BaZn2MgSi2O8 (P-3)

BaZn2MgSi2O8 was derived from BaCa2MgSi2O8 (P-3) by replacing Ca by Zn.

HSE06: hybrid DFT (our DFT code), gave the structure
r2SCAN: meta-GGA DFT (our DFT code), relaxed for itself
SevenNet-l3i5: machine-learned potential, relaxed for itself

Computing times, on virtual CPUs of a shared AMD EPYC server
Method | k-points | One run
HSE06 (our DFT code) | 5×5×4 | 51 s on 2 CPUs
r2SCAN (our DFT code) | 5×5×4 | 44 s on 1 CPU
mBJ (VASP) | 5×5×4 | not given
mTASK (VASP) | 5×5×4 | not given
CAM-B3LYP (our DFT code) | 3×3×3 | 60 s on 1 CPU
HSE06+BSE (VASP) | 4×4×3 | not given
SevenNet-l3i5 | n/a | under 1 s on 1 CPU
One run is the wall time to compute the 14-atom cell from scratch, at fixed geometry with those k-points, plus any analysis of its bands, orbitals and charges, which differs between methods. Semilocal runs correct the energies, forces and stresses of CAM-B3LYP (our DFT code) for a coarse k-mesh, and a single run's time leaves them out. The time of a method with +BSE in its name includes its semilocal bands and screening, but not the run whose gap it borrows.

The crystal is trigonal (P-3). Its primitive cell in POSCAR format:
BaZn2MgSi2O8
1.0
5.1491 0 0
-2.5745 4.4592 0
0 0 7.1265
O Mg Si Zn Ba
8 1 2 2 1
Direct
0.3333 0.6667 0.9799
0.6667 0.3333 0.0201
0.0477 0.351 0.6794
0.9523 0.649 0.3206
0.649 0.6967 0.6794
0.351 0.3033 0.3206
0.3033 0.9523 0.6794
0.6967 0.0477 0.3206
0 0 0.5
0.3333 0.6667 0.7532
0.6667 0.3333 0.2468
0.3333 0.6667 0.2607
0.6667 0.3333 0.7393
0 0 0

Property | HSE06 | r2SCAN | SevenNet-l3i5
Band gap (eV) | 5.59 | 4.48 | n/a
Formation energy (eV/atom) | −2.600 | −2.737 | −2.477
Volume per atom (Å³) | 11.69 | 11.62 | 12.12
Bulk modulus (GPa) | n/a | n/a | 110
Harmonic-mean electron mass (m_e) | n/a | 0.397 | n/a
Shear modulus (GPa) | n/a | n/a | 58

In HSE06 the gap is nearly direct. CAM-B3LYP typically makes a semiconductor's gap 2.5 eV too wide. The hybrid CAM-B3LYP in our DFT code disagrees on the band gap, giving 8.94 eV. Excitons were added by the Bethe-Salpeter equation (HSE06+BSE, in VASP), on PBEsol bands moved rigidly to the gap of HSE06. The equation's k-mesh and limited bands can put its refractive index 5% off, or 10% near the absorption edge. HSE06's gap is often 1 to 3 eV too narrow in a wide-gap crystal, and about 1 eV in a thin film, which puts the excitons too low by as much, and an index up to 15% too high. In HSE06+BSE, the mean refractive index at 589 nm is 1.89.

At 0 K, HSE06 finds no imaginary vibration at the zone centre.